Relaxed structures: BN

Hydrostatic pressure was applied to BN. The atoms and the lattice relaxed at each pressure.

BN (F-43m), relaxed in optB88-vdW (SIESTA):
{"group": "F-43m", "cell": {"a": 3.642}, "sites": [["B", "4a", 0, 0, 0], ["N", "4c", 0.25, 0.25, 0.25]]}

BN (F-43m), at 1.5 GPa, relaxed in r2SCAN (our DFT code):
{"group": "F-43m", "cell": {"a": 3.605}, "sites": [["B", "4a", 0, 0, 0], ["N", "4c", 0.25, 0.25, 0.25]]}

BN (F-43m), at 1.5 GPa, relaxed in PBEsol (VASP):
{"group": "F-43m", "cell": {"a": 3.603}, "sites": [["B", "4a", 0, 0, 0], ["N", "4c", 0.25, 0.25, 0.25]]}

BN (F-43m), at 1.5 GPa, relaxed in r2SCAN+D3(BJ) (our DFT code):
{"group": "F-43m", "cell": {"a": 3.597}, "sites": [["B", "4a", 0, 0, 0], ["N", "4c", 0.25, 0.25, 0.25]]}

BN (F-43m), at 1.5 GPa, relaxed in optB88-vdW (SIESTA):
{"group": "F-43m", "cell": {"a": 3.637}, "sites": [["B", "4a", 0, 0, 0], ["N", "4c", 0.25, 0.25, 0.25]]}

BN (F-43m), at 3 GPa, relaxed in PBEsol (VASP):
{"group": "F-43m", "cell": {"a": 3.599}, "sites": [["B", "4a", 0, 0, 0], ["N", "4c", 0.25, 0.25, 0.25]]}

BN (F-43m), at 3 GPa, relaxed in r2SCAN+D3(BJ) (our DFT code):
{"group": "F-43m", "cell": {"a": 3.592}, "sites": [["B", "4a", 0, 0, 0], ["N", "4c", 0.25, 0.25, 0.25]]}

BN (F-43m), at 4.5 GPa, relaxed in r2SCAN (our DFT code):
{"group": "F-43m", "cell": {"a": 3.596}, "sites": [["B", "4a", 0, 0, 0], ["N", "4c", 0.25, 0.25, 0.25]]}

BN (F-43m), at 4.5 GPa, relaxed in PBEsol (VASP):
{"group": "F-43m", "cell": {"a": 3.594}, "sites": [["B", "4a", 0, 0, 0], ["N", "4c", 0.25, 0.25, 0.25]]}

BN (F-43m), at 4.5 GPa, relaxed in LDA (Quantum ESPRESSO):
{"group": "F-43m", "cell": {"a": 3.571}, "sites": [["B", "4a", 0, 0, 0], ["N", "4c", 0.25, 0.25, 0.25]]}

BN (F-43m), at 4.5 GPa, relaxed in r2SCAN+D3(BJ) (our DFT code):
{"group": "F-43m", "cell": {"a": 3.588}, "sites": [["B", "4a", 0, 0, 0], ["N", "4c", 0.25, 0.25, 0.25]]}

BN (F-43m), at 4.5 GPa, relaxed in optB88-vdW (SIESTA):
{"group": "F-43m", "cell": {"a": 3.628}, "sites": [["B", "4a", 0, 0, 0], ["N", "4c", 0.25, 0.25, 0.25]]}
